Relaxed structures: FeSb2

Films of FeSb2 were cut with (001), (010) or (110) faces. Each has the bulk's composition, and bare surfaces. The in-plane lattice was held at the bulk's, and all atoms relaxed.

The (110) surface of FeSb2 (Pnnm), 8.6 Å film, relaxed in PBEsol (VASP) (doubtful):
12
Lattice="3.1184 0 0 0 8.6413 0 0 0 21.2097" pbc="T T F"
Sb 0 1.522 6.756
Sb 1.559 6.651 7.827
Fe 1.559 0.432 8.416
Fe 0 4.813 8.489
Sb 1.559 2.937 9.115
Sb 0 8.609 10.397
Sb 0 5.735 10.813
Sb 1.559 2.766 12.095
Fe 0 0.89 12.721
Fe 1.559 5.27 12.794
Sb 1.559 7.693 13.383
Sb 0 4.181 14.454
